Relaxed structures from a DFT study of B on Te's site in Bi2Te3 (R-3m)

They can include metastable forms and reference structures, such as a clean host or a free molecule. Learned potentials proposed many of the starting structures, and made any amorphous part.

A periodic cell (BBi20Te29, charge +3), relaxed in r2SCAN+rVV10:
50
Lattice="-10.9873 3.8061 0 -2.1975 6.3435 -10.4599 -2.1975 -8.8809 -10.4599" pbc="T T T"
Bi -13.255 -0.076 -18.807
Bi -8.879 0.133 -18.802
Te -6.569 -1.361 -17.283
Te -11.017 -1.274 -17.08
Te -13.115 2.496 -17.11
Te -8.778 2.511 -17.026
B -7.176 -0.939 -15.212
Te -8.606 -2.337 -14.283
Te -6.46 0.879 -14.303
Te -13.204 -2.39 -14.207
Te -10.947 1.309 -14.152
Te -13.17 4.973 -14.171
Te -8.715 5.09 -14.21
Bi -4.108 -0.558 -12.492
Bi -13.322 0.26 -12.505
Bi -10.915 3.824 -12.473
Bi -13.199 7.547 -12.486
Bi -11.253 -3.849 -12.414
Bi -8.755 0.079 -12.321
Bi -6.558 4.035 -12.307
Bi -6.554 -3.903 -12.25
Te -8.74 -5.067 -10.525
Te -6.582 6.332 -10.479
Te -4.371 -5.091 -10.417
Te -10.952 -1.25 -10.413
Te -6.498 -1.256 -10.391
Te -4.351 2.41 -10.425
Te -8.722 2.55 -10.373
Te -10.951 6.363 -10.421
Te -13.085 2.535 -10.348
Bi -4.455 4.71 -8.494
Bi -8.754 -2.493 -8.361
Bi -1.995 -6.227 -8.32
Bi -4.354 -2.549 -8.305
Bi -6.579 1.203 -8.297
Bi -2.171 1.245 -8.28
Bi -10.884 1.256 -8.254
Bi -8.814 5.063 -8.328
Te -2.131 -3.825 -6.56
Te -4.372 -0.054 -6.556
Te -6.623 3.736 -6.586
Te -2.242 3.79 -6.565
Te -8.768 -0.076 -6.544
Te -10.972 3.779 -6.535
Te -2.168 -1.251 -3.76
Te -8.821 2.585 -3.778
Te -4.39 2.643 -3.766
Bi -6.634 1.278 -2.085
Bi -2.204 1.321 -2.114
Te -0.025 0 -0.029

A periodic cell (BBi20Te29, charge +3), relaxed in r2SCAN+rVV10:
50
Lattice="-10.9873 3.8061 0 -2.1975 6.3435 -10.4599 -2.1975 -8.8809 -10.4599" pbc="T T T"
Bi -13.153 -0.055 -18.97
Bi -8.903 0.107 -18.885
Te -6.541 -1.366 -17.323
Te -10.995 -1.297 -17.123
Te -13.163 2.472 -17.146
Te -8.766 2.484 -17.038
B -7.111 -0.912 -15.251
Te -6.462 0.958 -14.358
Te -8.515 -2.317 -14.308
Te -13.105 -2.502 -14.231
Te -10.951 1.283 -14.209
Te -13.228 4.927 -14.214
Te -8.724 5.122 -14.229
Bi -6.215 -3.62 -12.505
Bi -4.341 -0.523 -12.485
Bi -10.949 3.82 -12.527
Bi -13.208 7.479 -12.548
Bi -11.173 -4.001 -12.436
Bi -13.081 -0.039 -12.377
Bi -8.742 0.123 -12.387
Bi -6.581 4.05 -12.364
Te -10.975 -1.262 -10.551
Te -8.696 -5.055 -10.524
Te -4.362 2.374 -10.454
Te -10.931 6.34 -10.474
Te -6.55 6.324 -10.501
Te -13.189 10.104 -10.508
Te -4.376 -5.102 -10.443
Te -6.577 -1.268 -10.426
Te -13.137 2.523 -10.421
Te -8.737 2.556 -10.421
Bi -4.376 4.68 -8.523
Bi -2.033 -6.242 -8.381
Bi -4.334 -2.528 -8.365
Bi -8.786 5.064 -8.369
Bi -6.593 1.211 -8.299
Bi -2.153 1.234 -8.346
Bi -10.907 1.282 -8.321
Bi -8.719 -2.572 -8.23
Te -2.153 -3.819 -6.629
Te -8.806 -0.074 -6.557
Te -4.375 -0.059 -6.597
Te -6.582 3.735 -6.625
Te -10.957 3.755 -6.59
Te -2.159 3.777 -6.649
Te -2.173 -1.257 -3.799
Te -8.79 2.515 -3.819
Te -4.302 2.706 -3.816
Bi -2.193 1.324 -2.15
Bi -6.543 1.36 -2.079

A periodic cell (BBi20Te29, charge +2, atomic moments summing to 0.6 μB), relaxed in r2SCAN+rVV10:
50
Lattice="-10.9873 3.8061 0 -2.1975 6.3435 -10.4599 -2.1975 -8.8809 -10.4599" pbc="T T T"
Te -15.348 1.275 -20.849
Bi -12.965 0.14 -18.831
Bi -8.688 0.07 -18.733
Te -10.941 -1.263 -17.057
Te -13.199 2.619 -17.125
Te -8.846 2.563 -17.051
Te -6.556 -1.223 -17.013
B -4.067 -5.109 -14.859
Te -13.224 -2.678 -14.369
Te -11.135 1.34 -14.345
Te -8.844 5.126 -14.25
Te -8.759 -2.431 -14.179
Te -6.621 1.364 -14.204
Te -13.243 5.154 -14.235
Bi -13.732 -0.056 -13.135
Bi -6.418 -3.464 -12.466
Bi -8.935 0.091 -12.534
Bi -11.1 3.773 -12.532
Bi -6.677 3.853 -12.501
Bi -13.202 7.667 -12.528
Bi -10.807 -3.822 -12.286
Bi -4.479 0.208 -12.349
Te -8.633 -5.006 -10.556
Te -4.389 -4.99 -10.461
Te -4.403 2.56 -10.47
Te -10.972 6.376 -10.482
Te -11.028 -1.193 -10.415
Te -2.237 -1.227 -10.385
Te -6.657 -1.082 -10.397
Te -8.828 2.61 -10.41
Te -6.556 6.374 -10.374
Bi -2.18 -6.243 -8.437
Bi -8.852 -2.382 -8.38
Bi -2.254 1.088 -8.419
Bi -11.03 1.276 -8.396
Bi -4.476 -2.514 -8.331
Bi -6.656 1.34 -8.326
Bi -8.813 5.067 -8.323
Bi -4.448 5.229 -8.282
Te -2.043 3.963 -6.677
Te -2.261 -3.784 -6.629
Te -8.851 0.047 -6.585
Te -4.45 0.011 -6.586
Te -11.031 3.785 -6.609
Te -6.605 3.853 -6.567
Te -2.226 -1.184 -3.752
Te -3.925 2.943 -3.808
Te -8.727 2.629 -3.699
Bi -6.731 1.158 -1.935
Bi -2.165 1.201 -1.854

A periodic cell (BBi20Te29, charge +1), relaxed in r2SCAN+rVV10:
50
Lattice="-10.9873 3.8061 0 -2.1975 6.3435 -10.4599 -2.1975 -8.8809 -10.4599" pbc="T T T"
Te -15.358 1.262 -20.894
Bi -8.757 0.073 -18.872
Bi -13.027 0.11 -18.847
Te -13.166 2.605 -17.173
Te -10.932 -1.298 -17.12
Te -8.84 2.519 -17.103
Te -6.596 -1.176 -17.045
Te -4.357 -4.497 -16.576
B -4.482 -3.864 -14.473
Te -8.789 -2.454 -14.354
Te -11.033 1.331 -14.362
Te -13.132 -2.637 -14.323
Te -13.177 5.153 -14.256
Te -6.571 1.375 -14.232
Bi -13.507 -0.047 -13.008
Bi -6.433 -3.84 -12.949
Bi -8.844 0.038 -12.566
Bi -10.932 -3.753 -12.465
Bi -11.003 3.826 -12.537
Bi -6.639 3.877 -12.507
Bi -13.116 7.666 -12.514
Bi -4.435 0.299 -12.344
Te -4.397 -5.028 -10.522
Te -6.581 -1.219 -10.486
Te -8.801 2.539 -10.465
Te -4.398 2.571 -10.497
Te -8.79 -5.088 -10.404
Te -10.995 -1.201 -10.446
Te -2.197 -1.224 -10.36
Te -10.999 6.288 -10.44
Te -6.523 6.309 -10.378
Bi -2.185 -6.279 -8.497
Bi -2.168 1.046 -8.496
Bi -4.466 -2.582 -8.383
Bi -8.824 -2.43 -8.436
Bi -10.975 1.224 -8.38
Bi -6.615 1.192 -8.45
Bi -8.776 5.05 -8.37
Bi -4.404 5.215 -8.13
Te -2.235 -3.848 -6.653
Te -4.424 -0.07 -6.667
Te -8.799 -0.005 -6.612
Te -11.007 3.744 -6.641
Te -6.597 3.755 -6.617
Te -6.595 -1.213 -3.813
Te -2.161 -1.222 -3.775
Te -4.393 2.404 -3.79
Te -8.714 2.623 -3.743
Bi -6.609 1.245 -1.996
Bi -2.167 1.208 -1.954

A periodic cell (BBi20Te29, charge +1), relaxed in r2SCAN+rVV10:
50
Lattice="-10.9873 3.8061 0 -2.1975 6.3435 -10.4599 -2.1975 -8.8809 -10.4599" pbc="T T T"
Bi -13.075 -0.076 -18.899
Bi -8.798 0.061 -18.7
Te -6.345 -1.277 -17.095
Te -13.055 2.461 -17.141
Te -10.949 -1.36 -17.029
B -6.407 -0.859 -14.874
Te -6.768 1.377 -14.417
Te -8.128 -2.304 -14.263
Te -13.23 4.988 -14.34
Te -13.104 -2.536 -14.153
Te -11.095 1.235 -14.192
Te -8.747 5.097 -14.194
Bi -4.669 -0.412 -13.145
Bi -11.064 3.755 -12.538
Bi -13.185 7.503 -12.539
Bi -11.031 -3.928 -12.374
Bi -6.103 -3.839 -12.421
Bi -13.444 -0.016 -12.435
Bi -8.833 0.092 -12.429
Bi -6.596 4.01 -12.321
Te -10.941 -1.267 -10.518
Te -6.516 -1.232 -10.48
Te -8.638 -5.152 -10.415
Te -2.232 -1.274 -10.435
Te -4.333 2.488 -10.399
Te -8.768 2.552 -10.441
Te -10.932 6.292 -10.442
Te -6.537 6.311 -10.434
Te -4.317 -5.224 -10.308
Bi -8.759 -2.494 -8.488
Bi -4.38 -2.533 -8.398
Bi -2.15 1.208 -8.368
Bi -11.006 1.297 -8.438
Bi -4.334 4.73 -8.446
Bi -1.981 -6.283 -8.273
Bi -6.613 1.182 -8.345
Bi -8.764 5.036 -8.342
Te -8.804 -0.077 -6.655
Te -6.626 -3.803 -6.615
Te -2.153 -3.791 -6.619
Te -4.393 -0.075 -6.621
Te -10.962 3.732 -6.602
Te -6.56 3.713 -6.603
Te -2.133 3.734 -6.614
Te -2.164 -1.263 -3.77
Te -8.738 2.541 -3.774
Te -4.268 2.601 -3.755
Bi -2.14 1.238 -2.068
Bi -6.545 1.292 -2.027
Te -10.882 3.744 -0.034

A periodic cell (BBi20Te29, atomic moments summing to 0.6 μB), relaxed in r2SCAN+rVV10:
50
Lattice="-10.9873 3.8061 0 -2.1975 6.3435 -10.4599 -2.1975 -8.8809 -10.4599" pbc="T T T"
Bi -13.23 -0.17 -18.799
Bi -8.833 -0.007 -18.78
Te -13.125 2.547 -17.338
Te -11.045 -1.322 -17.011
Te -6.601 -1.278 -17.021
B -13.124 2.561 -15.097
Te -11.26 1.449 -14.313
Te -13.268 4.657 -14.298
Te -13.246 -2.421 -14.183
Te -8.754 -2.444 -14.212
Bi -4.401 -2.023 -14.211
Te -6.686 1.358 -14.207
Te -8.833 5.101 -14.156
Bi -6.653 -3.854 -12.521
Bi -10.997 -3.694 -12.495
Bi -13.377 0.111 -12.455
Bi -6.641 3.762 -12.484
Bi -8.568 0.016 -12.364
Bi -11.098 3.818 -12.405
Bi -13.257 7.82 -12.268
Te -6.483 -1.222 -10.559
Te -2.221 6.333 -10.454
Te -8.82 -5.069 -10.438
Te -4.446 -5.048 -10.375
Te -11.034 -1.258 -10.426
Te -8.827 2.548 -10.373
Te -4.41 2.554 -10.365
Te -11.018 6.313 -10.379
Te -6.642 6.388 -10.359
Te -2.283 -1.216 -10.338
Bi -8.62 -2.38 -8.626
Bi -11.077 1.319 -8.432
Bi -4.47 4.976 -8.402
Bi -2.332 -6.214 -8.302
Bi -4.406 -2.525 -8.26
Bi -6.667 1.302 -8.297
Bi -2.287 1.26 -8.33
Bi -8.824 5.058 -8.316
Te -6.693 -3.784 -6.665
Te -8.828 -0.032 -6.676
Te -4.459 -0.032 -6.563
Te -11.053 3.769 -6.601
Te -6.657 3.767 -6.556
Te -2.256 -3.806 -6.527
Te -2.28 3.841 -6.523
Te -4.442 2.555 -3.784
Te -2.213 -1.212 -3.694
Te -8.841 2.59 -3.733
Bi -6.657 1.258 -2.023
Bi -2.287 1.318 -2.006

A periodic cell (BBi20Te29, atomic moments summing to 1.9 μB), relaxed in r2SCAN+rVV10:
50
Lattice="-10.9873 3.8061 0 -2.1975 6.3435 -10.4599 -2.1975 -8.8809 -10.4599" pbc="T T T"
Bi -13.248 -0.092 -18.893
Bi -8.843 -0.069 -18.828
Te -13.267 2.554 -17.173
Te -11.08 -1.314 -17.074
Te -6.675 -1.34 -17.102
Te -8.903 2.524 -17.113
B -13.221 2.693 -14.927
Te -6.623 1.248 -14.254
Te -11.324 1.499 -14.274
Te -13.247 -2.469 -14.223
Te -8.808 -2.485 -14.242
Te -13.187 4.898 -14.222
Te -8.806 5.06 -14.192
Bi -4.215 -1.068 -13.401
Bi -11.036 -3.801 -12.55
Bi -6.636 -3.789 -12.563
Bi -6.586 3.701 -12.505
Bi -13.247 0.019 -12.383
Bi -8.652 -0.038 -12.401
Bi -13.256 7.676 -12.399
Bi -10.999 3.885 -12.343
Te -8.807 -5.071 -10.535
Te -11.109 -1.254 -10.491
Te -6.608 -1.259 -10.489
Te -4.491 -5.062 -10.406
Te -2.279 -1.247 -10.39
Te -8.817 2.51 -10.405
Te -4.398 2.475 -10.419
Te -6.647 6.329 -10.43
Te -2.226 6.332 -10.447
Te -11.005 6.375 -10.372
Bi -8.7 -2.446 -8.474
Bi -4.441 4.934 -8.486
Bi -2.379 -6.338 -8.375
Bi -11.083 1.264 -8.414
Bi -4.393 -2.558 -8.28
Bi -2.247 1.243 -8.329
Bi -6.617 1.304 -8.317
Bi -8.822 5.051 -8.337
Te -8.819 -0.028 -6.666
Te -2.268 -3.864 -6.564
Te -4.446 -0.037 -6.573
Te -11.043 3.739 -6.609
Te -6.635 3.773 -6.591
Te -2.257 3.814 -6.607
Te -8.845 2.535 -3.777
Te -4.409 2.581 -3.797
Te -2.202 -1.251 -3.739
Bi -6.62 1.262 -2.053
Bi -2.256 1.287 -2.024

A periodic cell (BBi20Te29, charge -1), relaxed in r2SCAN+rVV10:
50
Lattice="-10.9873 3.8061 0 -2.1975 6.3435 -10.4599 -2.1975 -8.8809 -10.4599" pbc="T T T"
Bi -8.736 -0.067 -18.844
Bi -13.22 0.084 -18.776
Bi -13.691 2.828 -17.453
Te -11.036 -1.291 -17.154
Te -6.564 -1.288 -17.218
Te -8.846 2.453 -17.072
B -13.16 2.603 -15.118
Te -4.153 -2.339 -14.371
Te -11.296 1.449 -14.429
Te -13.146 4.792 -14.4
Te -13.19 -2.47 -14.286
Te -8.775 -2.475 -14.252
Te -6.596 1.321 -14.262
Bi -10.946 -3.746 -12.578
Bi -6.609 3.816 -12.557
Bi -4.456 0.079 -12.462
Bi -6.592 -3.899 -12.39
Bi -13.185 -0.049 -12.435
Bi -10.97 3.863 -12.421
Bi -13.219 7.891 -12.361
Bi -8.741 -0.114 -12.343
Te -8.785 -5.056 -10.558
Te -6.592 -1.234 -10.55
Te -11.014 6.325 -10.554
Te -2.222 -8.818 -10.506
Te -4.404 -5.076 -10.501
Te -11.008 -1.26 -10.501
Te -8.805 2.554 -10.49
Te -4.428 2.564 -10.507
Te -6.621 6.381 -10.503
Te -2.237 -1.281 -10.445
Bi -11.101 1.202 -8.368
Bi -6.63 1.301 -8.371
Bi -2.232 1.262 -8.436
Bi -8.834 5.086 -8.446
Bi -4.417 5.173 -8.392
Bi -8.834 -2.574 -8.301
Bi -4.334 -2.646 -8.278
Te -2.217 -3.931 -6.7
Te -8.836 -0.049 -6.667
Te -4.44 -0.025 -6.672
Te -11.044 3.81 -6.7
Te -6.659 3.785 -6.676
Te -2.245 3.796 -6.696
Te -6.603 -1.24 -3.842
Te -2.181 -1.197 -3.827
Te -8.824 2.589 -3.829
Te -4.403 2.614 -3.839
Bi -6.621 1.28 -2.12
Bi -2.228 1.318 -2.093

A periodic cell (BBi20Te29, charge -1, atomic moments summing to 1.3 μB), relaxed in r2SCAN+rVV10:
50
Lattice="-10.9873 3.8061 0 -2.1975 6.3435 -10.4599 -2.1975 -8.8809 -10.4599" pbc="T T T"
Bi -8.73 -0.049 -18.854
Bi -13.255 0.049 -18.804
Bi -13.819 2.986 -17.548
Te -11.03 -1.281 -17.168
Te -6.573 -1.306 -17.213
Te -8.823 2.452 -17.081
B -13.31 2.758 -15.195
Te -11.421 1.584 -14.541
Te -4.186 -2.303 -14.389
Te -13.175 -2.463 -14.318
Te -8.772 -2.487 -14.265
Te -13.186 4.887 -14.336
Te -8.779 5.101 -14.267
Te -6.596 1.301 -14.23
Bi -10.945 -3.741 -12.581
Bi -8.873 -0.052 -12.48
Bi -13.196 -0.009 -12.504
Bi -10.983 3.831 -12.456
Bi -6.602 3.799 -12.534
Bi -6.598 -3.854 -12.384
Bi -4.484 0.059 -12.398
Bi -13.212 7.874 -12.364
Te -8.776 -5.044 -10.551
Te -4.366 -5.103 -10.533
Te -10.998 -1.257 -10.484
Te -6.575 -1.272 -10.471
Te -4.396 2.537 -10.476
Te -10.996 6.355 -10.486
Te -6.597 6.367 -10.494
Te -2.193 -1.3 -10.426
Te -8.765 2.523 -10.438
Bi -11.039 1.171 -8.359
Bi -2.224 1.223 -8.402
Bi -6.609 1.255 -8.388
Bi -8.807 5.049 -8.427
Bi -4.425 5.151 -8.384
Bi -4.353 -2.67 -8.328
Bi -8.855 -2.53 -8.327
Te -4.397 -0.098 -6.652
Te -11.011 3.761 -6.67
Te -6.632 3.752 -6.668
Te -2.234 3.778 -6.677
Te -2.112 -4.039 -6.61
Te -8.792 -0.06 -6.631
Te -2.174 -1.242 -3.84
Te -8.796 2.588 -3.817
Te -4.401 2.629 -3.831
Bi -6.601 1.292 -2.087
Bi -2.223 1.322 -2.122
Te -0.027 0.044 -0.066

A periodic cell (BBi20Te29, charge -2, atomic moments summing to 0.6 μB), relaxed in r2SCAN+rVV10:
50
Lattice="-10.9873 3.8061 0 -2.1975 6.3435 -10.4599 -2.1975 -8.8809 -10.4599" pbc="T T T"
Bi -8.816 -0.003 -18.89
Bi -13.208 0.107 -18.64
Te -6.63 -1.258 -17.16
Te -10.981 -1.332 -17.085
Te -13.138 2.671 -17.136
Te -4.382 -3.999 -15.986
Te -6.607 1.263 -14.351
Te -13.177 -2.542 -14.294
Te -8.753 -2.505 -14.316
Te -11.047 1.305 -14.325
Te -13.18 5.044 -14.303
Te -8.735 5.103 -14.254
B -4.47 -2.812 -14
Bi -4.453 -0.494 -13.001
Bi -13.484 0.129 -12.752
Bi -6.424 -3.765 -12.72
Bi -8.847 -0.008 -12.591
Bi -10.986 -3.813 -12.512
Bi -6.541 3.742 -12.512
Bi -11.001 3.821 -12.524
Bi -13.186 7.549 -12.487
Te -4.407 -5.1 -10.463
Te -11.001 -1.252 -10.489
Te -2.221 -1.264 -10.492
Te -6.57 -1.225 -10.523
Te -8.78 2.528 -10.477
Te -10.973 6.285 -10.473
Te -13.162 10.116 -10.454
Te -8.914 -5.145 -10.353
Te -4.386 2.564 -10.445
Te -6.499 6.257 -10.414
Bi -2.208 -6.334 -8.48
Bi -8.788 -2.453 -8.537
Bi -11.011 1.248 -8.462
Bi -6.558 1.258 -8.455
Bi -2.215 1.273 -8.496
Bi -4.449 -2.558 -8.448
Bi -8.771 5.05 -8.409
Bi -4.196 4.964 -8.161
Te -6.641 -3.825 -6.701
Te -2.242 -3.848 -6.704
Te -8.787 -0.018 -6.699
Te -4.375 -0.037 -6.714
Te -11.024 3.764 -6.714
Te -6.582 3.744 -6.641
Te -2.146 -1.269 -3.795
Te -8.748 2.537 -3.759
Te -4.343 2.518 -3.806
Bi -6.525 1.238 -2.018
Bi -2.159 1.241 -2.036

A periodic cell (BBi20Te29, charge -3), relaxed in r2SCAN+rVV10:
50
Lattice="-10.9873 3.8061 0 -2.1975 6.3435 -10.4599 -2.1975 -8.8809 -10.4599" pbc="T T T"
Bi -8.781 0.045 -18.932
Bi -13.074 0.378 -18.674
Te -6.698 -1.299 -17.196
Te -10.985 -1.233 -17.148
Te -14.15 2.028 -16.017
Te -13.13 -2.446 -14.326
Te -8.705 -2.437 -14.343
Te -6.559 1.278 -14.275
Te -10.984 1.376 -14.246
Te -13.151 5.149 -14.242
Te -8.745 5.134 -14.23
B -4.177 -2.395 -14.016
Bi -6.083 -3.514 -13.064
Bi -13.408 0.248 -12.711
Bi -10.916 -3.737 -12.557
Bi -4.424 -0.29 -12.647
Bi -8.829 0.029 -12.54
Bi -6.549 3.793 -12.523
Bi -13.144 7.608 -12.505
Bi -11.007 3.934 -12.437
Te -8.797 -5.052 -10.494
Te -13.17 2.542 -10.46
Te -4.359 2.524 -10.47
Te -8.785 2.551 -10.452
Te -10.94 6.447 -10.467
Te -6.564 6.363 -10.504
Te -4.297 -5.09 -10.409
Te -13.119 -5.021 -10.446
Te -10.992 -1.263 -10.423
Te -6.643 -1.349 -10.422
Bi -6.615 1.152 -8.491
Bi -4.358 4.994 -8.5
Bi -9.059 -2.691 -8.365
Bi -4.448 -2.544 -8.402
Bi -11.002 1.211 -8.414
Bi -2.176 1.292 -8.433
Bi -8.765 5.099 -8.411
Bi -2.162 -6.403 -8.27
Te -6.654 -3.829 -6.669
Te -8.83 -0.119 -6.686
Te -4.404 -0.021 -6.681
Te -10.976 3.783 -6.678
Te -6.584 3.774 -6.71
Te -2.158 3.778 -6.737
Te -2.234 -3.832 -6.629
Te -4.246 2.596 -3.91
Te -2.15 -1.212 -3.792
Te -8.737 2.622 -3.822
Bi -2.106 1.343 -2.093
Bi -6.508 1.369 -2.082

A periodic cell (BBi20Te29, charge -3), relaxed in r2SCAN+rVV10:
50
Lattice="-10.9873 3.8061 0 -2.1975 6.3435 -10.4599 -2.1975 -8.8809 -10.4599" pbc="T T T"
Bi -8.701 -0.022 -18.843
Bi -13.206 0.13 -18.763
Bi -13.833 2.941 -17.593
Te -11.008 -1.274 -17.165
Te -6.571 -1.321 -17.216
Te -8.782 2.437 -17.05
B -13.293 2.719 -15.258
Te -11.396 1.538 -14.54
Te -4.165 -2.318 -14.407
Te -13.223 4.863 -14.382
Te -13.166 -2.462 -14.293
Te -8.782 -2.486 -14.26
Te -8.775 5.094 -14.284
Te -6.61 1.301 -14.24
Bi -10.936 -3.733 -12.554
Bi -8.985 0.012 -12.555
Bi -13.121 0.005 -12.505
Bi -10.995 3.793 -12.491
Bi -6.611 3.789 -12.526
Bi -6.567 -3.818 -12.402
Bi -4.517 0.035 -12.428
Bi -13.201 7.834 -12.365
Te -10.994 6.287 -10.554
Te -8.764 -5.058 -10.547
Te -4.355 -5.07 -10.528
Te -6.612 -1.254 -10.458
Te -4.388 2.52 -10.463
Te -6.589 6.358 -10.482
Te -10.977 -1.28 -10.439
Te -2.196 -1.297 -10.429
Te -8.752 2.505 -10.432
Bi -6.637 1.226 -8.415
Bi -2.202 1.239 -8.391
Bi -8.824 5.052 -8.445
Bi -4.411 5.128 -8.379
Bi -4.386 -2.593 -8.326
Bi -8.874 -2.548 -8.335
Bi -11.098 1.158 -8.334
Te -6.641 3.743 -6.688
Te -10.989 3.776 -6.656
Te -2.197 3.781 -6.669
Te -2.222 -3.908 -6.65
Te -8.819 -0.089 -6.616
Te -4.376 -0.048 -6.614
Te -2.165 -1.221 -3.798
Te -8.793 2.58 -3.794
Te -4.389 2.642 -3.805
Bi -6.606 1.274 -2.07
Bi -2.208 1.326 -2.073
Te -0.015 0.032 -0.05

A periodic cell (BBi20Te29, charge +1), relaxed in r2SCAN+rVV10:
50
Lattice="-10.9873 3.8061 0 -2.1975 6.3435 -10.4599 -2.1975 -8.8809 -10.4599" pbc="T T T"
Bi -13.187 -0.122 -18.885
Bi -8.886 -0.107 -18.833
Te -6.681 -1.36 -17.135
Te -8.907 2.474 -17.1
Te -13.392 2.574 -17.081
Te -11.079 -1.354 -17.042
B -13.369 2.843 -14.8
Te -6.564 1.158 -14.274
Te -11.502 1.556 -14.276
Te -13.035 5.058 -14.303
Te -13.214 -2.525 -14.24
Te -8.725 -2.5 -14.231
Te -8.763 5.084 -14.203
Bi -4.275 -0.853 -13.121
Bi -10.958 -3.837 -12.574
Bi -6.387 -3.685 -12.613
Bi -6.558 3.695 -12.524
Bi -8.641 -0.086 -12.403
Bi -10.957 3.901 -12.402
Bi -13.272 -0.12 -12.316
Bi -13.241 7.771 -12.317
Te -8.832 -5.095 -10.483
Te -11.104 -1.285 -10.51
Te -6.678 -1.308 -10.453
Te -2.377 -1.25 -10.544
Te -6.643 6.278 -10.458
Te -2.24 6.318 -10.477
Te -4.533 -5.113 -10.402
Te -8.83 2.521 -10.436
Te -4.395 2.454 -10.438
Te -10.998 6.371 -10.361
Bi -4.429 4.917 -8.487
Bi -8.746 -2.526 -8.436
Bi -11.045 1.269 -8.444
Bi -6.605 1.33 -8.353
Bi -2.262 1.25 -8.351
Bi -2.387 -6.286 -8.307
Bi -4.424 -2.576 -8.295
Bi -8.818 5.028 -8.336
Te -8.871 -0.005 -6.736
Te -2.275 -3.843 -6.569
Te -4.485 -0.057 -6.61
Te -11.058 3.712 -6.626
Te -6.634 3.757 -6.588
Te -2.263 3.76 -6.614
Te -2.194 -1.262 -3.76
Te -8.813 2.526 -3.787
Te -4.367 2.628 -3.816
Bi -2.266 1.281 -2.07
Bi -6.559 1.321 -2.043

A periodic cell (BBi20Te29, charge -2, atomic moments summing to 0.6 μB), relaxed in r2SCAN+rVV10:
50
Lattice="-10.9873 3.8061 0 -2.1975 6.3435 -10.4599 -2.1975 -8.8809 -10.4599" pbc="T T T"
Bi -8.716 -0.045 -18.838
Bi -13.21 0.106 -18.768
Bi -13.749 2.883 -17.522
Te -11.022 -1.284 -17.158
Te -6.559 -1.303 -17.212
Te -8.823 2.45 -17.066
B -13.222 2.657 -15.182
Te -11.341 1.488 -14.468
Te -4.159 -2.337 -14.381
Te -13.177 4.825 -14.38
Te -13.179 -2.466 -14.284
Te -8.774 -2.497 -14.266
Te -6.593 1.315 -14.26
Bi -10.939 -3.742 -12.565
Bi -13.17 -0.027 -12.455
Bi -8.871 -0.042 -12.495
Bi -6.608 3.803 -12.54
Bi -6.58 -3.85 -12.386
Bi -4.49 0.049 -12.438
Bi -10.984 3.836 -12.444
Bi -13.213 7.864 -12.366
Te -11.006 6.314 -10.55
Te -2.216 -8.834 -10.509
Te -8.771 -5.057 -10.55
Te -4.383 -5.079 -10.505
Te -10.986 -1.262 -10.489
Te -6.602 -1.243 -10.502
Te -8.775 2.528 -10.466
Te -4.407 2.542 -10.486
Te -6.607 6.369 -10.489
Te -2.217 -1.29 -10.432
Bi -6.633 1.258 -8.399
Bi -2.22 1.252 -8.412
Bi -8.83 5.068 -8.444
Bi -4.415 5.152 -8.385
Bi -8.85 -2.558 -8.329
Bi -4.37 -2.616 -8.308
Bi -11.104 1.18 -8.35
Te -2.22 -3.917 -6.678
Te -8.828 -0.071 -6.65
Te -11.019 3.794 -6.679
Te -6.652 3.763 -6.688
Te -2.222 3.791 -6.685
Te -4.412 -0.038 -6.644
Te -6.588 -1.244 -3.827
Te -2.174 -1.205 -3.815
Te -8.809 2.581 -3.813
Te -4.396 2.634 -3.817
Bi -6.612 1.28 -2.096
Bi -2.221 1.321 -2.082

A periodic cell (BBi20Te29, atomic moments summing to 0.6 μB), relaxed in r2SCAN+rVV10:
50
Lattice="-10.9873 3.8061 0 -2.1975 6.3435 -10.4599 -2.1975 -8.8809 -10.4599" pbc="T T T"
Bi -8.738 -0.07 -18.856
Bi -13.258 0.03 -18.81
Bi -13.708 2.871 -17.484
Te -11.04 -1.288 -17.159
Te -6.56 -1.29 -17.225
Te -8.837 2.456 -17.08
B -13.233 2.669 -15.126
Te -11.359 1.528 -14.481
Te -4.18 -2.322 -14.378
Te -13.158 4.837 -14.385
Te -13.191 -2.469 -14.313
Te -8.769 -2.468 -14.252
Te -6.608 1.312 -14.241
Bi -10.949 -3.75 -12.597
Bi -6.611 3.814 -12.556
Bi -13.207 -0.034 -12.468
Bi -6.603 -3.903 -12.398
Bi -4.451 0.088 -12.449
Bi -10.972 3.866 -12.42
Bi -13.221 7.889 -12.371
Bi -8.726 -0.137 -12.316
Te -8.786 -5.042 -10.558
Te -4.394 -5.083 -10.514
Te -11.018 -1.26 -10.498
Te -6.573 -1.255 -10.541
Te -8.81 2.553 -10.482
Te -4.424 2.556 -10.506
Te -11.011 6.359 -10.503
Te -6.615 6.382 -10.504
Te -2.226 -1.292 -10.437
Bi -11.053 1.198 -8.373
Bi -2.239 1.242 -8.426
Bi -6.614 1.295 -8.369
Bi -8.813 5.073 -8.425
Bi -4.426 5.17 -8.398
Bi -4.294 -2.698 -8.257
Bi -8.819 -2.551 -8.312
Te -4.438 -0.066 -6.677
Te -8.813 -0.041 -6.655
Te -11.036 3.785 -6.693
Te -6.645 3.776 -6.665
Te -2.259 3.782 -6.694
Te -2.138 -3.957 -6.584
Te -4.409 2.607 -3.854
Te -6.61 -1.23 -3.824
Te -2.191 -1.213 -3.846
Te -8.812 2.59 -3.836
Bi -6.612 1.296 -2.112
Bi -2.233 1.324 -2.12
Te -0.032 0.044 -0.069
